Ba2P (I41/amd)

Ba2P was modelled from Sr2P (I41/amd) by replacing Sr by Ba.

The geometry is from r2SCAN (our DFT code, 500 eV cutoff) under symmetry constraints. Values from the hybrid HSE06 (our DFT code) follow a separate relaxation.

Computing times, on virtual CPUs of a shared AMD EPYC server
Method | k-points | One run
r2SCAN (our DFT code) | 7×7×7 | 42 s on 1 CPU
r2SCAN+SOC (our DFT code) | 7×7×7 | 76 s on 2 CPUs
HSE06 (our DFT code) | 6×6×6 | 47 s on 6 CPUs
One run is the wall time to compute the 6-atom cell from scratch, at fixed geometry with those k-points, plus any analysis of its bands, orbitals and charges, which differs between methods.

The formation energy's elemental references include orthorhombic P. The plasma energy is the unscreened one, from the bands' slopes on the Fermi surface, which was sampled on a fine grid of its own, and not on the k-mesh. It is not the plasmon's energy, which is shifted by transitions between bands. Among metals that have been measured, Drude fits to optical data mostly come within 10% of such values for simple and noble metals. They are up to about 40% lower for transition metals and their compounds, and lower still for strongly correlated ones. The mean over directions is a root mean square. The product ρλ of resistivity and mean free path follows from the Fermi surface alone, which was sampled on a fine grid of its own, and not on the k-mesh. It assumes one mean free path λ for all electrons, and gives neither ρ nor λ by itself. The smaller it is, the less resistivity a thin film's or wire's surfaces add. As a guide to real films it is rough: among metals that have been measured, fits to resistivity against thickness match it for some, and are larger for most, at times tenfold. The mean over directions is a harmonic one. HSE06 tends to make a metal's bands too wide and its moments too large, so a GGA is often nearer to measurement.

Method | Formation energy (eV/atom) | Volume per atom (Å³) | Drude plasma energy (mean over directions), in eV | Resistivity times mean free path, ρλ (mean over directions), in 10⁻¹⁶ Ω m²
r2SCAN | −0.980 | 48.92 | 2.00 | 42.3
HSE06 | −0.924 | 48.84 | n/a | n/a

It has no band gap in r2SCAN. It has none in HSE06 either. GAM in the program VASP disagrees on the formation energy, giving −0.470 eV/atom. Local-orbital PBEsol in the program SIESTA disagrees on the volume per atom, giving 44.11 Å³. r2SCAN-L in the program VASP has no result, as it failed a test of convergence.

At 0 K, r2SCAN finds no imaginary vibration in a supercell of 48 atoms.

Tetragonal, I41/amd (No. 141, origin choice 1), with a = 6.464 Å, c = 14.049 Å
P 4b (0, 0, 1/2)
Ba 8e (0, 0, 0.2753)